Relaxed structures: TaNbN2

In TaNbN2 at 3 GPa, every N atom was replaced by C or P. Each began in the structure of TaNbN2, and the atoms and the lattice relaxed at 3 GPa within its symmetry.

TaNbC2 (P-6m2), at 3 GPa, relaxed in PBEsol (VASP):
{"group": "P-6m2", "cell": {"a": 3.078, "c": 5.297}, "sites": [["C", "2g", 0, 0, 0.2497], ["Nb", "1f", "2/3", "1/3", 0.5], ["Ta", "1c", "1/3", "2/3", 0]]}

TaNbP2 (P-6m2), at 3 GPa, relaxed in PBEsol (VASP):
{"group": "P-6m2", "cell": {"a": 3.344, "c": 6.401}, "sites": [["Nb", "1f", "2/3", "1/3", 0.5], ["P", "2g", 0, 0, 0.2495], ["Ta", "1c", "1/3", "2/3", 0]]}
